Relaxed structures: W2TiMoS8

Biaxial strain was applied to W2TiMoS8 in the (0001) plane. Positive strain is tensile. The atoms and the rest of the lattice relaxed, so that the only stress is the imposed one.

W2TiMoS8 (P3m1), relaxed in LDA (GPAW):
{"group": "P3m1", "cell": {"a": 3.152, "c": 23.876}, "sites": [["Mo", "1c", "2/3", "1/3", 0.1267], ["S", "1a", 0, 0, 0.0623], ["S", "1a", 0, 0, 0.1912], ["S", "1a", 0, 0, 0.5585], ["S", "1a", 0, 0, 0.6882], ["S", "1c", "2/3", "1/3", 0.3106], ["S", "1c", "2/3", "1/3", 0.4383], ["S", "1c", "2/3", "1/3", 0.8107], ["S", "1c", "2/3", "1/3", 0.9404], ["Ti", "1a", 0, 0, 0.3744], ["W", "1a", 0, 0, 0.8755], ["W", "1c", "2/3", "1/3", 0.6233]]}

W2TiMoS8 (P3m1), relaxed in BEEF-vdW (VASP):
{"group": "P3m1", "cell": {"a": 3.227, "c": 26.322}, "sites": [["Mo", "1c", "2/3", "1/3", 0.1253], ["S", "1a", 0, 0, 0.0663], ["S", "1a", 0, 0, 0.1844], ["S", "1a", 0, 0, 0.5653], ["S", "1a", 0, 0, 0.6839], ["S", "1c", "2/3", "1/3", 0.3165], ["S", "1c", "2/3", "1/3", 0.4333], ["S", "1c", "2/3", "1/3", 0.8158], ["S", "1c", "2/3", "1/3", 0.9345], ["Ti", "1a", 0, 0, 0.3749], ["W", "1a", 0, 0, 0.8751], ["W", "1c", "2/3", "1/3", 0.6246]]}

W2TiMoS8 (P3m1), -1.6% biaxial strain in the (0001) plane, relaxed in r2SCAN+rVV10 (VASP):
{"group": "P3m1", "cell": {"a": 3.157, "c": 24.868}, "sites": [["Mo", "1c", "2/3", "1/3", 0.1253], ["S", "1a", 0, 0, 0.0626], ["S", "1a", 0, 0, 0.1881], ["S", "1a", 0, 0, 0.5616], ["S", "1a", 0, 0, 0.6877], ["S", "1c", "2/3", "1/3", 0.3128], ["S", "1c", "2/3", "1/3", 0.4367], ["S", "1c", "2/3", "1/3", 0.8122], ["S", "1c", "2/3", "1/3", 0.9383], ["Ti", "1a", 0, 0, 0.3747], ["W", "1a", 0, 0, 0.8752], ["W", "1c", "2/3", "1/3", 0.6247]]}

W2TiMoS8 (P3m1), -1.6% biaxial strain in the (0001) plane, relaxed in rev-vdW-DF2 (Quantum ESPRESSO):
{"group": "P3m1", "cell": {"a": 3.153, "c": 24.746}, "sites": [["Mo", "1c", "2/3", "1/3", 0.1256], ["S", "1a", 0, 0, 0.062], ["S", "1a", 0, 0, 0.1893], ["S", "1a", 0, 0, 0.5604], ["S", "1a", 0, 0, 0.6884], ["S", "1c", "2/3", "1/3", 0.3119], ["S", "1c", "2/3", "1/3", 0.4374], ["S", "1c", "2/3", "1/3", 0.8114], ["S", "1c", "2/3", "1/3", 0.9394], ["Ti", "1a", 0, 0, 0.3746], ["W", "1a", 0, 0, 0.8754], ["W", "1c", "2/3", "1/3", 0.6244]]}

W2TiMoS8 (P3m1), -1.6% biaxial strain in the (0001) plane, relaxed in BEEF-vdW (VASP):
{"group": "P3m1", "cell": {"a": 3.176, "c": 26.49}, "sites": [["Mo", "1c", "2/3", "1/3", 0.1256], ["S", "1a", 0, 0, 0.0663], ["S", "1a", 0, 0, 0.1849], ["S", "1a", 0, 0, 0.5649], ["S", "1a", 0, 0, 0.6841], ["S", "1c", "2/3", "1/3", 0.3163], ["S", "1c", "2/3", "1/3", 0.4333], ["S", "1c", "2/3", "1/3", 0.8155], ["S", "1c", "2/3", "1/3", 0.9347], ["Ti", "1a", 0, 0, 0.3748], ["W", "1a", 0, 0, 0.8751], ["W", "1c", "2/3", "1/3", 0.6245]]}

W2TiMoS8 (P3m1), -0.8% biaxial strain in the (0001) plane, relaxed in r2SCAN+rVV10 (VASP):
{"group": "P3m1", "cell": {"a": 3.183, "c": 24.781}, "sites": [["Mo", "1c", "2/3", "1/3", 0.1253], ["S", "1a", 0, 0, 0.0627], ["S", "1a", 0, 0, 0.188], ["S", "1a", 0, 0, 0.5617], ["S", "1a", 0, 0, 0.6876], ["S", "1c", "2/3", "1/3", 0.3128], ["S", "1c", "2/3", "1/3", 0.4367], ["S", "1c", "2/3", "1/3", 0.8123], ["S", "1c", "2/3", "1/3", 0.9382], ["Ti", "1a", 0, 0, 0.3747], ["W", "1a", 0, 0, 0.8752], ["W", "1c", "2/3", "1/3", 0.6247]]}

W2TiMoS8 (P3m1), -0.8% biaxial strain in the (0001) plane, relaxed in rev-vdW-DF2 (Quantum ESPRESSO):
{"group": "P3m1", "cell": {"a": 3.179, "c": 24.669}, "sites": [["Mo", "1c", "2/3", "1/3", 0.1256], ["S", "1a", 0, 0, 0.0621], ["S", "1a", 0, 0, 0.1891], ["S", "1a", 0, 0, 0.5606], ["S", "1a", 0, 0, 0.6883], ["S", "1c", "2/3", "1/3", 0.312], ["S", "1c", "2/3", "1/3", 0.4373], ["S", "1c", "2/3", "1/3", 0.8115], ["S", "1c", "2/3", "1/3", 0.9392], ["Ti", "1a", 0, 0, 0.3746], ["W", "1a", 0, 0, 0.8753], ["W", "1c", "2/3", "1/3", 0.6244]]}

W2TiMoS8 (P3m1), -0.8% biaxial strain in the (0001) plane, relaxed in BEEF-vdW (VASP):
{"group": "P3m1", "cell": {"a": 3.201, "c": 26.413}, "sites": [["Mo", "1c", "2/3", "1/3", 0.1255], ["S", "1a", 0, 0, 0.0664], ["S", "1a", 0, 0, 0.1847], ["S", "1a", 0, 0, 0.5651], ["S", "1a", 0, 0, 0.6839], ["S", "1c", "2/3", "1/3", 0.3165], ["S", "1c", "2/3", "1/3", 0.4333], ["S", "1c", "2/3", "1/3", 0.8156], ["S", "1c", "2/3", "1/3", 0.9345], ["Ti", "1a", 0, 0, 0.3749], ["W", "1a", 0, 0, 0.8751], ["W", "1c", "2/3", "1/3", 0.6245]]}

W2TiMoS8 (P3m1), +0.8% biaxial strain in the (0001) plane, relaxed in r2SCAN+rVV10 (VASP):
{"group": "P3m1", "cell": {"a": 3.234, "c": 24.625}, "sites": [["Mo", "1c", "2/3", "1/3", 0.1253], ["S", "1a", 0, 0, 0.0629], ["S", "1a", 0, 0, 0.1877], ["S", "1a", 0, 0, 0.562], ["S", "1a", 0, 0, 0.6873], ["S", "1c", "2/3", "1/3", 0.3129], ["S", "1c", "2/3", "1/3", 0.4365], ["S", "1c", "2/3", "1/3", 0.8127], ["S", "1c", "2/3", "1/3", 0.938], ["Ti", "1a", 0, 0, 0.3747], ["W", "1a", 0, 0, 0.8753], ["W", "1c", "2/3", "1/3", 0.6247]]}

W2TiMoS8 (P3m1), +0.8% biaxial strain in the (0001) plane, relaxed in rev-vdW-DF2 (Quantum ESPRESSO):
{"group": "P3m1", "cell": {"a": 3.23, "c": 24.514}, "sites": [["Mo", "1c", "2/3", "1/3", 0.1256], ["S", "1a", 0, 0, 0.0624], ["S", "1a", 0, 0, 0.1889], ["S", "1a", 0, 0, 0.5609], ["S", "1a", 0, 0, 0.6879], ["S", "1c", "2/3", "1/3", 0.3121], ["S", "1c", "2/3", "1/3", 0.4371], ["S", "1c", "2/3", "1/3", 0.8118], ["S", "1c", "2/3", "1/3", 0.9389], ["Ti", "1a", 0, 0, 0.3746], ["W", "1a", 0, 0, 0.8754], ["W", "1c", "2/3", "1/3", 0.6244]]}

W2TiMoS8 (P3m1), +0.8% biaxial strain in the (0001) plane, relaxed in BEEF-vdW (VASP):
{"group": "P3m1", "cell": {"a": 3.253, "c": 26.235}, "sites": [["Mo", "1c", "2/3", "1/3", 0.1255], ["S", "1a", 0, 0, 0.0666], ["S", "1a", 0, 0, 0.1844], ["S", "1a", 0, 0, 0.5653], ["S", "1a", 0, 0, 0.6836], ["S", "1c", "2/3", "1/3", 0.3166], ["S", "1c", "2/3", "1/3", 0.4332], ["S", "1c", "2/3", "1/3", 0.816], ["S", "1c", "2/3", "1/3", 0.9343], ["Ti", "1a", 0, 0, 0.3749], ["W", "1a", 0, 0, 0.8751], ["W", "1c", "2/3", "1/3", 0.6245]]}

W2TiMoS8 (P3m1), +1.6% biaxial strain in the (0001) plane, relaxed in r2SCAN+rVV10 (VASP):
{"group": "P3m1", "cell": {"a": 3.26, "c": 24.555}, "sites": [["Mo", "1c", "2/3", "1/3", 0.1253], ["S", "1a", 0, 0, 0.063], ["S", "1a", 0, 0, 0.1875], ["S", "1a", 0, 0, 0.5622], ["S", "1a", 0, 0, 0.6872], ["S", "1c", "2/3", "1/3", 0.313], ["S", "1c", "2/3", "1/3", 0.4364], ["S", "1c", "2/3", "1/3", 0.8128], ["S", "1c", "2/3", "1/3", 0.9378], ["Ti", "1a", 0, 0, 0.3747], ["W", "1a", 0, 0, 0.8753], ["W", "1c", "2/3", "1/3", 0.6247]]}

W2TiMoS8 (P3m1), +1.6% biaxial strain in the (0001) plane, relaxed in rev-vdW-DF2 (Quantum ESPRESSO):
{"group": "P3m1", "cell": {"a": 3.256, "c": 24.435}, "sites": [["Mo", "1c", "2/3", "1/3", 0.1257], ["S", "1a", 0, 0, 0.0626], ["S", "1a", 0, 0, 0.1888], ["S", "1a", 0, 0, 0.5609], ["S", "1a", 0, 0, 0.6876], ["S", "1c", "2/3", "1/3", 0.3122], ["S", "1c", "2/3", "1/3", 0.437], ["S", "1c", "2/3", "1/3", 0.812], ["S", "1c", "2/3", "1/3", 0.9387], ["Ti", "1a", 0, 0, 0.3746], ["W", "1a", 0, 0, 0.8754], ["W", "1c", "2/3", "1/3", 0.6243]]}

W2TiMoS8 (P3m1), +1.6% biaxial strain in the (0001) plane, relaxed in LDA (GPAW):
{"group": "P3m1", "cell": {"a": 3.203, "c": 23.713}, "sites": [["Mo", "1c", "2/3", "1/3", 0.127], ["S", "1a", 0, 0, 0.0628], ["S", "1a", 0, 0, 0.1912], ["S", "1a", 0, 0, 0.5585], ["S", "1a", 0, 0, 0.6876], ["S", "1c", "2/3", "1/3", 0.3107], ["S", "1c", "2/3", "1/3", 0.438], ["S", "1c", "2/3", "1/3", 0.811], ["S", "1c", "2/3", "1/3", 0.9402], ["Ti", "1a", 0, 0, 0.3744], ["W", "1a", 0, 0, 0.8756], ["W", "1c", "2/3", "1/3", 0.623]]}

W2TiMoS8 (P3m1), +1.6% biaxial strain in the (0001) plane, relaxed in BEEF-vdW (VASP):
{"group": "P3m1", "cell": {"a": 3.279, "c": 26.152}, "sites": [["Mo", "1c", "2/3", "1/3", 0.1256], ["S", "1a", 0, 0, 0.0668], ["S", "1a", 0, 0, 0.1844], ["S", "1a", 0, 0, 0.5653], ["S", "1a", 0, 0, 0.6834], ["S", "1c", "2/3", "1/3", 0.3166], ["S", "1c", "2/3", "1/3", 0.4331], ["S", "1c", "2/3", "1/3", 0.8161], ["S", "1c", "2/3", "1/3", 0.9342], ["Ti", "1a", 0, 0, 0.3749], ["W", "1a", 0, 0, 0.8752], ["W", "1c", "2/3", "1/3", 0.6244]]}

W2TiMoS8 (P3m1), +1.6% biaxial strain in the (0001) plane, other dimensions held, relaxed in r2SCAN+rVV10 (VASP):
{"group": "P3m1", "cell": {"a": 3.26, "c": 24.721}, "sites": [["Mo", "1c", "2/3", "1/3", 0.1252], ["S", "1a", 0, 0, 0.0634], ["S", "1a", 0, 0, 0.1871], ["S", "1a", 0, 0, 0.5627], ["S", "1a", 0, 0, 0.6868], ["S", "1c", "2/3", "1/3", 0.3134], ["S", "1c", "2/3", "1/3", 0.4361], ["S", "1c", "2/3", "1/3", 0.8132], ["S", "1c", "2/3", "1/3", 0.9373], ["Ti", "1a", 0, 0, 0.3748], ["W", "1a", 0, 0, 0.8753], ["W", "1c", "2/3", "1/3", 0.6247]]}

W2TiMoS8 (P3m1), +1.6% biaxial strain in the (0001) plane, other dimensions held, relaxed in rev-vdW-DF2 (Quantum ESPRESSO):
{"group": "P3m1", "cell": {"a": 3.256, "c": 24.584}, "sites": [["Mo", "1c", "2/3", "1/3", 0.1256], ["S", "1a", 0, 0, 0.0629], ["S", "1a", 0, 0, 0.1884], ["S", "1a", 0, 0, 0.5614], ["S", "1a", 0, 0, 0.6874], ["S", "1c", "2/3", "1/3", 0.3125], ["S", "1c", "2/3", "1/3", 0.4367], ["S", "1c", "2/3", "1/3", 0.8124], ["S", "1c", "2/3", "1/3", 0.9384], ["Ti", "1a", 0, 0, 0.3746], ["W", "1a", 0, 0, 0.8754], ["W", "1c", "2/3", "1/3", 0.6244]]}

W2TiMoS8 (P3m1), +1.6% biaxial strain in the (0001) plane, other dimensions held, relaxed in BEEF-vdW (VASP):
{"group": "P3m1", "cell": {"a": 3.279, "c": 26.319}, "sites": [["Mo", "1c", "2/3", "1/3", 0.1254], ["S", "1a", 0, 0, 0.0669], ["S", "1a", 0, 0, 0.1838], ["S", "1a", 0, 0, 0.566], ["S", "1a", 0, 0, 0.6833], ["S", "1c", "2/3", "1/3", 0.3169], ["S", "1c", "2/3", "1/3", 0.4327], ["S", "1c", "2/3", "1/3", 0.8165], ["S", "1c", "2/3", "1/3", 0.9339], ["Ti", "1a", 0, 0, 0.3748], ["W", "1a", 0, 0, 0.8752], ["W", "1c", "2/3", "1/3", 0.6247]]}
